Relaxed structures from a DFT study of Ir on Zr's site in ZrSiO4 (I41/amd)

They can include metastable forms and reference structures, such as a clean host or a free molecule. Learned potentials proposed many of the starting structures, and made any amorphous part.

A periodic cell (IrO64Si16Zr15, charge -1), relaxed in r2SCAN:
96
Lattice="6.6226 -6.6226 5.988 6.6226 6.6226 5.988 -6.6226 -6.6226 5.988" pbc="T T T"
O -1.223 -1.659 2.673
O 1.223 -1.658 2.674
Si -0.001 -1.66 3.735
Zr 3.32 1.655 3.747
O 3.342 -2.877 4.168
O 3.344 -0.441 4.168
O 0 -2.875 4.812
O 0 -0.446 4.814
Zr 0 -4.962 5.251
Si 3.387 -1.659 5.253
O -4.527 -4.977 5.66
O -2.091 -4.965 5.676
O 2.092 -4.965 5.676
O 4.528 -4.976 5.659
O 2.091 1.646 5.676
O 4.527 1.659 5.66
O 2.124 -1.66 6.3
O 4.585 -1.658 6.337
Si -3.319 -4.969 6.74
Si 3.32 -4.969 6.739
Zr -0.001 -1.657 6.72
Si 3.319 1.65 6.739
Zr 6.624 4.965 6.73
O 0.001 -3.737 7.143
O 0.001 -6.172 7.181
O 6.623 -6.171 7.175
O 6.624 -3.728 7.176
Ir 6.624 -1.66 7.195
O 6.624 0.412 7.175
O 6.623 2.854 7.179
O -3.318 -6.189 7.812
O 3.317 -6.189 7.811
O -3.328 -3.75 7.81
O 3.328 -3.751 7.81
O 3.328 0.432 7.811
O 3.318 2.869 7.812
Zr -3.3 -8.284 8.235
Zr 3.3 -8.282 8.241
Si 6.623 -4.951 8.243
Si 0 -4.942 8.239
Zr 3.292 -1.66 8.214
Si 6.623 1.632 8.246
O -1.222 -8.282 8.629
O 1.221 -8.282 8.628
O -1.213 -1.66 8.647
O 1.214 -1.66 8.647
O 5.353 -1.664 8.791
O 7.893 -1.665 8.792
O 5.405 -4.959 9.325
O 7.841 -4.96 9.326
O -1.237 -4.895 9.28
O 1.238 -4.895 9.28
O 5.403 1.639 9.326
O 7.843 1.64 9.326
Si 0 -8.282 9.737
Zr 3.305 -4.968 9.736
Si 0 -1.66 9.738
Zr 3.301 1.652 9.736
Zr 9.944 1.652 9.734
Si 6.622 -1.661 9.83
O 3.28 -9.501 10.157
O 3.279 -7.062 10.157
O 3.297 -2.878 10.159
O 9.949 -2.878 10.159
O 3.298 -0.439 10.159
O 9.948 -0.439 10.16
O 0 -9.618 10.601
O 0 -6.944 10.598
O -0.001 -2.879 10.811
O 0 -0.44 10.81
O 6.622 -2.892 10.86
O 6.623 -0.429 10.858
Zr 0.001 -11.527 11.22
Si 3.235 -8.282 11.24
Zr 0 -5.036 11.218
Zr 6.621 -4.983 11.243
Si 3.304 -1.659 11.229
Si 9.942 -1.659 11.229
O 2.095 -4.964 11.648
O 4.531 -4.977 11.664
O 2.038 -8.281 12.325
O 4.497 -8.283 12.288
O 2.091 -1.658 12.306
O 4.531 -1.658 12.293
O 8.715 -1.659 12.294
O 11.154 -1.658 12.308
Si 3.304 -4.973 12.728
Zr 6.621 -1.662 12.776
O 6.623 -6.205 13.133
O 6.623 -3.77 13.169
O 3.293 -6.191 13.798
O 3.304 -3.753 13.8
Zr 3.331 -8.281 14.202
Si 6.623 -4.999 14.227
O 5.387 -5.047 15.27
O 7.859 -5.046 15.269

A periodic cell (IrO64Si16Zr15, charge +1), relaxed in r2SCAN:
96
Lattice="6.6226 -6.6226 5.988 6.6226 6.6226 5.988 -6.6226 -6.6226 5.988" pbc="T T T"
O -1.226 -1.667 2.679
O 1.226 -1.666 2.68
Si -0.001 -1.675 3.741
Zr 3.329 1.654 3.751
O 3.356 -2.885 4.197
O 3.395 -0.445 4.187
O 0 -2.894 4.808
O 0 -0.469 4.836
Zr 0 -4.978 5.237
Si 3.411 -1.663 5.257
O -4.534 -4.988 5.668
O -2.092 -4.97 5.668
O 2.092 -4.97 5.667
O 4.535 -4.989 5.667
O 2.086 1.642 5.675
O 4.522 1.679 5.661
O 2.178 -1.654 6.325
O 4.637 -1.655 6.38
Si -3.315 -4.972 6.744
Si 3.315 -4.972 6.744
Zr 0 -1.666 6.717
Si 3.312 1.653 6.742
Zr 6.623 4.929 6.753
Ir 6.621 -1.792 6.923
O 6.623 -3.799 7.136
O 0.001 -3.736 7.114
O 6.624 0.327 7.077
O 0 -6.189 7.206
O 6.623 -6.199 7.16
O 6.623 2.795 7.179
O -3.296 -6.19 7.823
O 3.295 -6.19 7.822
O -3.354 -3.738 7.801
O 3.355 -3.739 7.802
O 3.305 0.429 7.816
O 3.319 2.868 7.826
Zr -3.298 -8.286 8.246
Si 0 -4.923 8.233
Zr 3.261 -1.659 8.249
Si 6.623 1.534 8.209
Zr 3.299 -8.286 8.25
Si 6.623 -5.004 8.256
O 5.456 -1.673 8.614
O 7.79 -1.673 8.614
O -1.212 -8.374 8.685
O 1.212 -8.373 8.684
O -1.21 -1.664 8.652
O 1.211 -1.664 8.653
O 5.403 -4.99 9.318
O 7.844 -4.989 9.319
O -1.244 -4.812 9.266
O 1.245 -4.812 9.266
O 5.406 1.565 9.296
O 7.84 1.565 9.296
Zr 3.296 -4.968 9.738
Si 0 -1.648 9.738
Zr 3.319 1.653 9.737
Zr 9.925 1.653 9.736
Si 0 -8.168 9.75
Si 6.623 -1.678 9.777
O 3.36 -2.861 10.149
O 9.886 -2.863 10.15
O 3.266 -9.509 10.185
O 3.228 -7.066 10.176
O 3.326 -0.45 10.153
O 9.919 -0.449 10.154
O 0 -6.792 10.495
O 6.622 -2.902 10.802
O -0.001 -2.84 10.834
O 6.623 -0.462 10.817
O 0 -0.421 10.799
O 0.002 -9.252 11.028
Zr 0 -11.619 11.233
Si 3.213 -8.285 11.244
Zr 6.621 -4.997 11.247
Zr 0 -4.943 11.201
Si 3.321 -1.658 11.245
Si 9.925 -1.659 11.244
O 2.101 -4.944 11.648
O 4.535 -4.98 11.663
O 4.443 -8.277 12.314
O 2.092 -1.664 12.303
O 4.54 -1.656 12.317
O 8.706 -1.658 12.317
O 11.152 -1.664 12.304
O 1.986 -8.277 12.367
Si 3.311 -4.969 12.73
Zr 6.622 -1.675 12.773
O 6.623 -3.768 13.132
O 6.623 -6.208 13.185
O 3.317 -6.193 13.804
O 3.303 -3.754 13.814
Zr 3.363 -8.281 14.241
Si 6.622 -4.96 14.228
O 5.417 -4.919 15.322
O 7.828 -4.919 15.322

A periodic cell (IrO64Si16Zr15, charge +1, atomic moments summing to 1.9 μB), relaxed in r2SCAN:
96
Lattice="6.6226 -6.6226 5.988 6.6226 6.6226 5.988 -6.6226 -6.6226 5.988" pbc="T T T"
O -1.223 -1.663 2.671
O 1.224 -1.661 2.672
Si 0 -1.665 3.733
Zr 3.325 1.651 3.752
O 3.377 -2.879 4.189
O 3.389 -0.441 4.186
O 0.001 -2.877 4.813
O -0.001 -0.455 4.821
Zr 0 -4.963 5.256
Si 3.431 -1.659 5.255
O -4.54 -4.975 5.667
O -2.097 -4.957 5.672
O 2.098 -4.961 5.671
O 4.54 -4.971 5.668
O 2.095 1.641 5.674
O 4.536 1.656 5.664
O 2.196 -1.657 6.325
O 4.693 -1.66 6.345
Si -3.323 -4.964 6.743
Si 3.322 -4.964 6.742
Zr 0 -1.659 6.705
Si 3.321 1.647 6.741
Zr 6.624 4.952 6.739
O 0.002 -3.724 7.132
Ir 6.625 -1.705 7.084
O 0 -6.171 7.181
O 6.621 -6.138 7.154
O 6.626 -3.69 7.168
O 6.621 0.316 7.15
O 6.623 2.79 7.163
O -3.309 -6.181 7.822
O 3.311 -6.181 7.822
O -3.362 -3.73 7.803
O 3.356 -3.73 7.802
O 3.343 0.415 7.806
O 3.32 2.862 7.822
Zr -3.294 -8.285 8.236
Zr 3.295 -8.284 8.239
Si 0 -4.931 8.227
Si 6.622 1.583 8.241
Si 6.623 -4.954 8.255
Zr 3.242 -1.659 8.26
O -1.217 -8.307 8.64
O 1.218 -8.308 8.642
O -1.205 -1.66 8.647
O 1.207 -1.659 8.648
O 5.427 -1.661 8.696
O 7.822 -1.655 8.697
O 7.843 -4.952 9.319
O -1.237 -4.865 9.271
O 1.237 -4.867 9.272
O 5.403 -4.946 9.318
O 5.403 1.596 9.312
O 7.841 1.594 9.312
Si 0 -8.257 9.739
Zr 3.3 -4.971 9.74
Si 0.001 -1.654 9.744
Zr 3.304 1.657 9.738
Zr 9.94 1.656 9.737
Si 6.624 -1.664 9.836
O 3.246 -9.502 10.178
O 3.237 -7.064 10.174
O 3.325 -2.868 10.154
O 9.921 -2.868 10.155
O 3.316 -0.446 10.156
O 9.934 -0.446 10.156
O -0.001 -6.918 10.597
O -0.004 -9.519 10.745
O 0 -2.865 10.82
O 6.628 -2.896 10.84
O 0 -0.434 10.81
O 6.621 -0.436 10.847
Zr 0 -11.565 11.191
Si 3.191 -8.281 11.244
Zr -0.001 -4.99 11.18
Si 3.31 -1.658 11.242
Si 9.938 -1.658 11.242
Zr 6.62 -4.99 11.252
O 2.086 -4.967 11.651
O 4.527 -4.983 11.662
O 1.925 -8.281 12.329
O 4.425 -8.281 12.315
O 2.089 -1.659 12.307
O 4.534 -1.659 12.304
O 8.713 -1.656 12.304
O 11.158 -1.661 12.308
Si 3.3 -4.976 12.729
Zr 6.622 -1.665 12.788
O 6.625 -6.215 13.144
O 6.621 -3.774 13.151
O 3.276 -6.208 13.793
O 3.302 -3.762 13.811
Zr 3.385 -8.28 14.249
Si 6.622 -4.992 14.218
O 5.396 -5.012 15.281
O 7.848 -5.007 15.281

A periodic cell (IrO64Si16Zr15, charge +3, atomic moments summing to 1.9 μB), relaxed in r2SCAN:
96
Lattice="6.6226 -6.6226 5.988 6.6226 6.6226 5.988 -6.6226 -6.6226 5.988" pbc="T T T"
O -1.216 -1.674 2.671
O 1.223 -1.655 2.68
Si -0.004 -1.662 3.741
Zr 3.313 1.636 3.755
O 3.391 -2.867 4.162
O 3.354 -0.435 4.18
O -0.016 -2.862 4.84
O -0.023 -0.455 4.828
Si 3.415 -1.658 5.234
Zr -0.007 -4.956 5.26
O -4.564 -4.917 5.684
O -2.112 -4.933 5.674
O 2.094 -4.907 5.658
O 4.545 -4.949 5.657
O 2.116 1.641 5.671
O 4.577 1.599 5.67
O 2.188 -1.67 6.319
O 4.678 -1.631 6.311
Si 3.322 -4.936 6.725
Zr 0.096 -1.665 6.692
Si 3.344 1.633 6.74
Si -3.333 -4.932 6.751
Zr 6.65 4.984 6.771
O 6.626 2.793 7.144
O 0.047 -6.174 7.153
O 6.621 -6.096 7.155
O -0.041 -3.725 7.169
O 6.61 -3.593 7.216
Ir 6.501 -1.655 7.174
O 6.545 0.304 7.208
O -3.319 -6.163 7.82
O 3.31 -6.159 7.79
O -3.366 -3.712 7.84
O 3.368 -3.707 7.8
O 3.357 0.404 7.809
O 3.354 2.855 7.81
Zr -3.295 -8.27 8.234
Zr 3.328 -8.277 8.179
Si 0.013 -4.962 8.225
Si 6.629 -4.921 8.26
Zr 3.256 -1.644 8.279
Si 6.602 1.62 8.262
O 1.241 -8.418 8.561
O -1.151 -1.653 8.618
O 1.24 -1.668 8.645
O 7.869 -1.648 8.636
O -1.19 -8.143 8.683
O 5.431 -1.681 8.772
O -1.182 -5.034 9.333
O 1.233 -4.889 9.295
O 5.411 -4.905 9.319
O 7.846 -4.933 9.321
O 5.389 1.631 9.328
O 7.83 1.62 9.309
Si 0.05 -8.472 9.643
Zr 3.324 -4.932 9.716
Si 0.039 -1.655 9.732
Zr 3.286 1.657 9.74
Zr 9.935 1.672 9.73
Si 6.711 -1.666 9.843
O 3.136 -9.483 10.142
O 3.249 -7.021 10.066
O 3.32 -2.855 10.167
O 10.005 -2.877 10.19
O 3.316 -0.434 10.17
O 9.963 -0.441 10.183
O -0.104 -9.684 10.618
O 0.503 -7.17 10.692
O 0.008 -2.871 10.805
O 6.704 -2.893 10.847
O 0.026 -0.469 10.822
O 6.68 -0.426 10.829
Si 3.091 -8.212 11.104
Zr -0.016 -11.636 11.162
Zr 0.021 -4.873 11.187
Zr 6.621 -4.989 11.261
Si 9.979 -1.654 11.26
Si 3.326 -1.645 11.255
O 1.337 -7.891 11.725
O 2.069 -4.993 11.662
O 4.514 -5.005 11.653
O 2.101 -1.656 12.319
O 4.555 -1.65 12.313
O 8.742 -1.653 12.291
O 11.199 -1.648 12.317
O 4.06 -8.261 12.355
Si 3.299 -4.989 12.736
Zr 6.642 -1.659 12.75
O 6.635 -6.236 13.113
O 6.573 -3.781 13.168
O 3.217 -6.217 13.809
O 3.326 -3.758 13.803
Si 6.608 -5.029 14.207
Zr 3.462 -8.266 14.359
O 5.376 -5.127 15.254
O 7.844 -5.065 15.259

A periodic cell (IrO64Si16Zr15, charge -3), relaxed in r2SCAN:
96
Lattice="6.6226 -6.6226 5.988 6.6226 6.6226 5.988 -6.6226 -6.6226 5.988" pbc="T T T"
O -1.233 -1.619 2.719
O 1.233 -1.619 2.718
Si 0 -1.613 3.772
Zr 3.319 1.667 3.762
O 3.324 -2.877 4.145
O 3.33 -0.431 4.193
O 0 -0.386 4.835
O 0 -2.825 4.851
Si 3.331 -1.675 5.244
Zr 0.001 -4.921 5.258
O -4.538 -4.921 5.679
O -2.098 -4.949 5.69
O 2.1 -4.948 5.689
O 4.54 -4.921 5.679
O 2.106 1.644 5.682
O 4.524 1.707 5.662
Ir 6.625 -1.944 6.119
O 4.556 -1.782 6.29
O 2.113 -1.633 6.316
Si 3.326 1.651 6.748
Si -3.32 -4.946 6.753
Si 3.322 -4.946 6.752
Zr 0.001 -1.546 6.791
Zr 6.623 5.02 6.757
O 6.624 -3.755 7.131
O 6.623 0.574 7.129
O 0.003 -6.122 7.159
O 0.001 -3.691 7.189
O 6.623 2.988 7.224
O 6.623 -6.184 7.255
O -3.339 -6.175 7.814
O 3.338 -6.175 7.814
O -3.296 -3.746 7.84
O 3.299 -3.746 7.839
O 3.42 0.42 7.789
O 3.281 2.87 7.818
Zr 3.289 -8.268 8.248
Zr 3.398 -1.654 8.248
Si 6.623 1.714 8.242
Zr -3.288 -8.267 8.25
Si 0.001 -4.919 8.253
Si 6.623 -4.916 8.258
O -1.23 -8.159 8.65
O 1.23 -8.171 8.653
O -1.224 -1.609 8.68
O 1.225 -1.608 8.68
O 5.308 -1.658 8.837
O 7.937 -1.662 8.837
O -1.229 -4.945 9.306
O 1.23 -4.944 9.307
O 5.399 -4.901 9.33
O 7.847 -4.901 9.33
O 5.409 1.712 9.337
O 7.837 1.713 9.336
O -0.02 -10.1 9.638
Zr 3.305 -4.955 9.748
Si 6.623 -1.625 9.736
Zr 3.295 1.627 9.731
Zr 9.952 1.626 9.732
Si -0.002 -8.434 9.762
Si 0 -1.604 9.761
O 3.304 -9.499 10.134
O 3.293 -7.054 10.18
O 3.266 -2.881 10.193
O 9.982 -2.882 10.194
O 3.309 -0.424 10.204
O 9.934 -0.426 10.204
O 0.002 -7.01 10.718
O 0 -2.846 10.815
O 6.624 -0.39 10.828
O 6.622 -2.831 10.856
O 0.002 -0.411 10.88
Zr 0.001 -11.459 11.232
Si 3.294 -8.298 11.233
Si 3.305 -1.656 11.246
Si 9.941 -1.656 11.247
Zr 0 -4.994 11.293
Zr 6.624 -4.911 11.291
O 2.1 -4.912 11.649
O 4.518 -4.982 11.67
O 2.07 -8.407 12.279
O 4.512 -8.253 12.305
O 4.529 -1.651 12.31
O 8.717 -1.653 12.311
O 2.103 -1.648 12.337
O 11.144 -1.646 12.337
Si 3.297 -4.972 12.735
Zr 6.623 -1.6 12.743
O 6.621 -3.712 13.133
O 6.625 -6.085 13.153
O 3.197 -6.204 13.776
O 3.347 -3.754 13.806
Zr 3.225 -8.277 14.237
Si 6.619 -4.831 14.357
O 5.296 -5.313 15.226
O 7.946 -5.294 15.231

A periodic cell (IrO64Si16Zr15, charge -2, atomic moments summing to 1 μB), relaxed in r2SCAN:
96
Lattice="6.6226 -6.6226 5.988 6.6226 6.6226 5.988 -6.6226 -6.6226 5.988" pbc="T T T"
O -1.227 -1.66 2.683
O 1.219 -1.659 2.683
Si -0.005 -1.66 3.745
Zr 3.326 1.659 3.753
O 3.324 -2.876 4.167
O 3.325 -0.442 4.167
O -0.007 -2.885 4.806
O -0.007 -0.434 4.805
Zr 0 -4.98 5.243
Si 3.329 -1.659 5.259
O -4.527 -4.961 5.667
O -2.092 -4.967 5.675
O 2.094 -4.972 5.674
O 4.531 -4.953 5.67
O 4.531 1.635 5.671
O 2.092 1.654 5.674
O 2.053 -1.66 6.278
O 4.48 -1.66 6.377
Si -3.316 -4.965 6.743
Si 3.317 -4.966 6.742
Zr -0.008 -1.657 6.73
Si 3.316 1.647 6.742
Zr 6.623 4.964 6.743
O -0.001 -3.747 7.145
O 6.641 -3.745 7.146
Ir 6.656 -1.658 7.139
O 6.64 0.428 7.145
O 0.001 -6.178 7.175
O 6.623 -6.181 7.185
O 6.623 2.862 7.186
O -3.32 -6.19 7.809
O 3.32 -6.191 7.809
O -3.307 -3.757 7.823
O 3.301 -3.76 7.824
O 3.3 0.441 7.823
O 3.32 2.872 7.809
Zr -3.3 -8.284 8.238
Zr 3.294 -8.283 8.244
Si 0.001 -4.951 8.238
Si 6.627 -4.944 8.234
Zr 3.309 -1.66 8.22
Si 6.627 1.625 8.236
O -1.227 -8.281 8.612
O 1.221 -8.281 8.609
O -1.208 -1.659 8.653
O 1.211 -1.659 8.653
O 5.243 -1.659 8.914
O 8.053 -1.659 8.998
O -1.236 -4.91 9.28
O 1.237 -4.908 9.281
O 5.404 -4.946 9.313
O 7.844 -4.948 9.32
O 5.402 1.627 9.314
O 7.845 1.63 9.32
Si -0.002 -8.281 9.715
Zr 3.302 -4.963 9.741
Si 0.002 -1.66 9.745
Zr 3.299 1.646 9.739
Zr 9.948 1.647 9.739
Si 6.627 -1.659 9.763
O 3.281 -9.5 10.16
O 3.281 -7.064 10.16
O 3.231 -2.894 10.186
O 10.043 -2.9 10.196
O 3.231 -0.423 10.187
O 10.043 -0.418 10.198
O 0 -9.617 10.579
O 0 -6.946 10.578
O 0 -2.88 10.818
O 6.611 -2.891 10.848
O 0 -0.439 10.817
O 6.611 -0.428 10.849
Zr 0.002 -11.519 11.224
Si 3.267 -8.282 11.249
Zr 0.001 -5.044 11.222
Zr 6.62 -4.963 11.236
Si 3.285 -1.659 11.23
Si 9.967 -1.659 11.233
O 2.095 -4.98 11.655
O 4.53 -4.974 11.662
O 4.541 -8.283 12.271
O 2.087 -1.659 12.329
O 4.519 -1.658 12.284
O 8.726 -1.659 12.28
O 11.158 -1.659 12.339
O 2.11 -8.283 12.369
Si 3.307 -4.976 12.73
Zr 6.62 -1.66 12.728
O 6.621 -6.194 13.134
O 6.624 -3.762 13.164
O 3.316 -6.184 13.81
O 3.303 -3.752 13.797
Zr 3.319 -8.281 14.226
Si 6.623 -4.99 14.226
O 5.388 -5.03 15.27
O 7.858 -5.032 15.27

A periodic cell (IrO64Si16Zr15, atomic moments summing to 0.9 μB), relaxed in r2SCAN:
96
Lattice="6.6226 -6.6226 5.988 6.6226 6.6226 5.988 -6.6226 -6.6226 5.988" pbc="T T T"
O -1.221 -1.66 2.665
O 1.221 -1.659 2.666
Si 0 -1.66 3.729
Zr 3.321 1.65 3.749
O 3.357 -2.877 4.172
O 3.358 -0.441 4.172
O 0 -2.874 4.808
O 0 -0.446 4.807
Zr 0 -4.954 5.258
Si 3.411 -1.66 5.252
O -4.537 -4.967 5.664
O -2.096 -4.962 5.674
O 2.097 -4.962 5.674
O 4.537 -4.966 5.663
O 2.096 1.644 5.673
O 4.538 1.648 5.664
O 2.155 -1.66 6.307
O 4.636 -1.66 6.331
Si -3.323 -4.965 6.74
Si 3.324 -4.965 6.739
Zr -0.001 -1.656 6.702
Si 3.323 1.646 6.739
Zr 6.624 4.964 6.735
O 0.001 -3.729 7.139
O 0 -6.167 7.179
O 6.623 -6.128 7.162
O 6.623 -3.659 7.198
Ir 6.624 -1.66 7.204
O 6.623 0.341 7.199
O 6.623 2.809 7.163
O -3.318 -6.183 7.815
O 3.318 -6.183 7.815
O -3.343 -3.741 7.807
O 3.342 -3.741 7.807
O 3.342 0.421 7.806
O 3.318 2.864 7.814
Zr -3.298 -8.284 8.235
Zr 3.298 -8.283 8.24
Si 0 -4.936 8.232
Zr 3.261 -1.66 8.227
Si 6.623 -4.934 8.253
Si 6.623 1.616 8.254
O -1.221 -8.281 8.633
O 1.221 -8.281 8.632
O -1.207 -1.66 8.643
O 1.208 -1.66 8.643
O 5.382 -1.66 8.767
O 7.865 -1.66 8.768
O -1.235 -4.885 9.277
O 1.235 -4.884 9.277
O 5.404 -4.941 9.322
O 7.842 -4.941 9.323
O 5.402 1.622 9.322
O 7.843 1.622 9.323
Si 0 -8.282 9.739
Zr 3.304 -4.972 9.738
Si 0 -1.659 9.74
Zr 3.3 1.655 9.736
Zr 9.944 1.655 9.734
Si 6.623 -1.66 9.858
O 3.265 -9.501 10.161
O 3.265 -7.062 10.161
O 3.304 -2.874 10.155
O 9.942 -2.875 10.156
O 3.305 -0.444 10.156
O 9.942 -0.443 10.157
O 0 -9.616 10.611
O 0 -6.947 10.61
O 0 -2.876 10.813
O 0 -0.444 10.814
O 6.623 -2.894 10.865
O 6.623 -0.425 10.865
Zr 0.001 -11.542 11.19
Si 3.212 -8.282 11.239
Zr 0 -5.021 11.19
Si 3.305 -1.659 11.234
Si 9.941 -1.659 11.234
Zr 6.621 -4.989 11.251
O 2.085 -4.974 11.652
O 4.526 -4.979 11.662
O 1.986 -8.282 12.319
O 4.467 -8.283 12.296
O 2.089 -1.659 12.306
O 4.532 -1.658 12.297
O 8.715 -1.659 12.298
O 11.157 -1.659 12.307
Si 3.3 -4.977 12.727
Zr 6.622 -1.66 12.793
O 6.623 -6.212 13.127
O 6.623 -3.773 13.168
O 3.279 -6.201 13.794
O 3.304 -3.759 13.803
Zr 3.363 -8.281 14.216
Si 6.623 -5.005 14.221
O 5.388 -5.057 15.266
O 7.857 -5.057 15.266

A periodic cell (IrO64Si16Zr15, charge +2, atomic moments summing to 0.9 μB), relaxed in r2SCAN:
96
Lattice="6.6226 -6.6226 5.988 6.6226 6.6226 5.988 -6.6226 -6.6226 5.988" pbc="T T T"
O -1.224 -1.666 2.677
O 1.224 -1.666 2.678
Si 0 -1.676 3.741
Zr 3.334 1.658 3.754
O 3.372 -2.884 4.199
O 3.412 -0.444 4.191
O 0 -2.895 4.808
O 0 -0.468 4.835
Zr 0 -4.981 5.243
Si 3.419 -1.662 5.252
O -4.548 -4.969 5.675
O -2.1 -4.967 5.665
O 2.101 -4.967 5.664
O 4.548 -4.969 5.674
O 2.091 1.639 5.672
O 4.531 1.669 5.665
O 2.204 -1.655 6.332
O 4.683 -1.664 6.384
Si -3.32 -4.965 6.746
Si 3.32 -4.965 6.745
Zr 0 -1.665 6.712
Si 3.315 1.65 6.741
Zr 6.624 4.924 6.753
Ir 6.623 -1.8 6.928
O 6.624 -3.756 7.136
O 0.001 -3.732 7.109
O 6.622 0.277 7.078
O 0.001 -6.185 7.203
O 6.623 -6.174 7.151
O 6.623 2.765 7.173
O -3.301 -6.182 7.827
O 3.3 -6.182 7.826
O -3.368 -3.725 7.8
O 3.368 -3.726 7.8
O 3.323 0.417 7.81
O 3.319 2.862 7.829
Zr -3.296 -8.288 8.237
Zr 3.297 -8.287 8.242
Si 0 -4.919 8.228
Si 6.623 1.521 8.215
Si 6.623 -5.002 8.264
Zr 3.238 -1.658 8.274
O 5.46 -1.671 8.615
O 7.786 -1.67 8.615
O -1.212 -8.371 8.68
O 1.212 -8.37 8.679
O -1.206 -1.665 8.65
O 1.207 -1.665 8.65
O 5.4 -4.975 9.312
O 7.846 -4.975 9.313
O -1.245 -4.805 9.26
O 1.245 -4.805 9.261
O 5.404 1.547 9.293
O 7.84 1.548 9.293
Si 0 -8.159 9.74
Zr 3.291 -4.965 9.744
Si 0 -1.652 9.738
Zr 3.32 1.655 9.734
Zr 9.925 1.655 9.731
Si 6.623 -1.677 9.79
O 3.251 -9.508 10.188
O 3.211 -7.065 10.18
O 3.357 -2.859 10.153
O 9.889 -2.859 10.153
O 3.316 -0.446 10.159
O 9.93 -0.446 10.16
O -0.001 -6.792 10.501
O 6.623 -2.904 10.805
O -0.001 -2.84 10.835
O 6.623 -0.459 10.822
O 0 -0.427 10.801
O 0.001 -9.251 11.019
Zr 0.001 -11.643 11.201
Si 3.205 -8.284 11.239
Zr -0.001 -4.931 11.181
Zr 6.62 -4.993 11.255
Si 3.317 -1.657 11.251
Si 9.929 -1.657 11.251
O 2.09 -4.954 11.653
O 4.531 -4.983 11.661
O 4.419 -8.277 12.32
O 2.088 -1.663 12.307
O 4.539 -1.653 12.319
O 8.708 -1.654 12.32
O 11.157 -1.663 12.309
O 1.94 -8.286 12.371
Si 3.306 -4.972 12.73
Zr 6.621 -1.677 12.771
O 6.623 -3.772 13.134
O 6.623 -6.212 13.177
O 3.298 -6.205 13.797
O 3.303 -3.76 13.817
Si 6.622 -4.967 14.224
Zr 3.386 -8.279 14.263
O 5.414 -4.934 15.317
O 7.831 -4.935 15.316

A periodic cell (IrO64Si16Zr15, charge +2, atomic moments summing to 2.8 μB), relaxed in r2SCAN:
96
Lattice="6.6226 -6.6226 5.988 6.6226 6.6226 5.988 -6.6226 -6.6226 5.988" pbc="T T T"
O -1.213 -1.66 2.673
O 1.227 -1.659 2.684
Si 0.004 -1.665 3.75
Zr 3.32 1.647 3.756
O 3.389 -2.881 4.194
O 3.409 -0.444 4.197
O -0.001 -2.886 4.817
O 0 -0.447 4.827
Zr 0.001 -4.977 5.242
Si 3.42 -1.664 5.264
O -2.1 -4.971 5.665
O 2.1 -4.967 5.661
O 4.548 -4.961 5.678
O -4.551 -4.943 5.679
O 2.096 1.642 5.666
O 4.539 1.656 5.672
O 2.188 -1.661 6.323
O 4.663 -1.669 6.404
Si -3.319 -4.963 6.744
Si 3.316 -4.969 6.745
Zr 0.016 -1.659 6.72
Ir 6.703 -1.742 6.745
Si 3.314 1.648 6.744
Zr 6.625 4.947 6.769
O 6.621 -6.121 7.149
O -0.001 -3.738 7.146
O 6.65 -3.673 7.121
O 6.633 0.3 7.085
O 0.004 -6.187 7.176
O 6.623 2.774 7.165
O -3.311 -6.183 7.823
O 3.313 -6.189 7.821
O -3.337 -3.731 7.81
O 3.318 -3.744 7.814
O 3.308 0.424 7.816
O 3.319 2.866 7.822
Zr -3.307 -8.284 8.238
Zr 3.315 -8.285 8.235
Si 0 -4.95 8.227
Si 6.628 1.543 8.226
Si 6.629 -4.936 8.25
Zr 3.261 -1.661 8.271
O 1.195 -1.661 8.646
O 7.71 -1.612 8.566
O -1.212 -8.299 8.655
O 1.224 -8.33 8.668
O -1.219 -1.66 8.663
O 5.308 -1.695 8.77
O -1.222 -4.922 9.298
O 1.221 -4.926 9.299
O 5.404 -4.915 9.298
O 7.849 -4.939 9.301
O 5.405 1.554 9.291
O 7.846 1.575 9.294
Si 0.001 -8.226 9.71
Zr 3.304 -4.961 9.741
Si -0.002 -1.657 9.737
Zr 3.316 1.644 9.733
Zr 9.927 1.659 9.736
Si 6.568 -1.66 9.767
O 3.28 -9.509 10.175
O 3.254 -7.063 10.179
O 3.268 -2.878 10.176
O 9.898 -2.864 10.153
O 3.262 -0.437 10.178
O 9.919 -0.447 10.158
O 0.035 -6.966 10.707
O 0.002 -2.854 10.828
O 6.672 -2.883 10.807
O 0.002 -0.442 10.814
O 6.642 -0.447 10.822
O -0.048 -9.37 10.909
Zr -0.002 -11.651 11.194
Si 3.276 -8.287 11.226
Zr 6.623 -4.974 11.243
Zr 0.002 -4.919 11.204
Si 3.292 -1.659 11.25
Si 9.93 -1.658 11.247
O 2.084 -4.976 11.663
O 4.53 -4.973 11.655
O 4.462 -8.281 12.327
O 2.077 -1.659 12.328
O 4.53 -1.662 12.299
O 8.722 -1.654 12.326
O 11.166 -1.663 12.3
O 2.012 -8.31 12.355
Si 3.31 -4.974 12.731
Zr 6.627 -1.666 12.731
O 6.618 -3.757 13.141
O 6.626 -6.202 13.163
O 3.3 -6.208 13.796
O 3.31 -3.76 13.815
Si 6.622 -4.968 14.217
Zr 3.37 -8.278 14.271
O 5.411 -4.957 15.308
O 7.828 -4.936 15.311
